Relaxed structures: ReB2

In ReB2, one B atom in 16 was replaced by C, S or Ga. All runs used one cell of 24 atoms, in which the atoms and the lattice relaxed.

C substituting for B in ReB2 (P63/mmc), 1 in 16, relaxed in r2SCAN (VASP):
{"group": "P3m1", "cell": {"a": 5.799, "c": 7.461}, "sites": [["B", "1a", 0, 0, 0.0471], ["B", "1b", "1/3", "2/3", 0.5477], ["B", "1b", "1/3", "2/3", 0.9513], ["B", "3d", 0.0005, 0.5003, 0.4514], ["B", "3d", 0.3286, 0.1643, 0.5466], ["B", "3d", 0.3339, 0.167, 0.9521], ["B", "3d", 0.5003, 0.0006, 0.0491], ["C", "1a", 0, 0, 0.4551], ["Re", "1a", 0, 0, 0.7512], ["Re", "1b", "1/3", "2/3", 0.2496], ["Re", "3d", 0.001, 0.5005, 0.7498], ["Re", "3d", 0.3302, 0.1651, 0.2503]]}

S substituting for B in ReB2 (P63/mmc), 1 in 16, relaxed in r2SCAN (VASP):
{"group": "P3m1", "cell": {"a": 5.888, "c": 7.507}, "sites": [["B", "1a", 0, 0, 0.0488], ["B", "1b", "1/3", "2/3", 0.5488], ["B", "1b", "1/3", "2/3", 0.9521], ["B", "3d", 0.0013, 0.5007, 0.0479], ["B", "3d", 0.0026, 0.5013, 0.4514], ["B", "3d", 0.3334, 0.1667, 0.9495], ["B", "3d", 0.3605, 0.1802, 0.5562], ["Re", "1a", 0, 0, 0.752], ["Re", "1b", "1/3", "2/3", 0.2491], ["Re", "3d", 0.0023, 0.5012, 0.752], ["Re", "3d", 0.346, 0.173, 0.2453], ["S", "1a", 0, 0, 0.4424]]}

S substituting for B in ReB2 (P63/mmc), 1 in 16, relaxed in PBEsol (VASP):
{"group": "P3m1", "cell": {"a": 5.861, "c": 7.503}, "sites": [["B", "1a", 0, 0, 0.0485], ["B", "1b", "1/3", "2/3", 0.5492], ["B", "1b", "1/3", "2/3", 0.9519], ["B", "3d", 0.0015, 0.5007, 0.0477], ["B", "3d", 0.0029, 0.5014, 0.4512], ["B", "3d", 0.3335, 0.1667, 0.9496], ["B", "3d", 0.3601, 0.1801, 0.5562], ["Re", "1a", 0, 0, 0.7518], ["Re", "1b", "1/3", "2/3", 0.2491], ["Re", "3d", 0.0022, 0.5011, 0.752], ["Re", "3d", 0.3455, 0.1728, 0.2454], ["S", "1a", 0, 0, 0.4429]]}

Ga substituting for B in ReB2 (P63/mmc), 1 in 16, relaxed in r2SCAN (VASP):
{"group": "P3m1", "cell": {"a": 5.892, "c": 7.589}, "sites": [["B", "1a", 0, 0, 0.0527], ["B", "1b", "1/3", "2/3", 0.5478], ["B", "1b", "1/3", "2/3", 0.9527], ["B", "3d", 0.0008, 0.5004, 0.4517], ["B", "3d", 0.0014, 0.5007, 0.0444], ["B", "3d", 0.3324, 0.1662, 0.9512], ["B", "3d", 0.3647, 0.1824, 0.5551], ["Ga", "1a", 0, 0, 0.4501], ["Re", "1a", 0, 0, 0.7628], ["Re", "1b", "1/3", "2/3", 0.2489], ["Re", "3d", 0.3517, 0.1759, 0.2414], ["Re", "3d", 0.5001, 0.0001, 0.7513]]}

Ga substituting for B in ReB2 (P63/mmc), 1 in 16, relaxed in PBEsol (VASP):
{"group": "P3m1", "cell": {"a": 5.866, "c": 7.583}, "sites": [["B", "1a", 0, 0, 0.0528], ["B", "1b", "1/3", "2/3", 0.5481], ["B", "1b", "1/3", "2/3", 0.9524], ["B", "3d", 0.0011, 0.5005, 0.4514], ["B", "3d", 0.0015, 0.5008, 0.0445], ["B", "3d", 0.3325, 0.1663, 0.9512], ["B", "3d", 0.365, 0.1825, 0.5552], ["Ga", "1a", 0, 0, 0.4505], ["Re", "1a", 0, 0, 0.7627], ["Re", "1b", "1/3", "2/3", 0.2489], ["Re", "3d", 0.0001, 0.5001, 0.7514], ["Re", "3d", 0.3516, 0.1758, 0.2413]]}
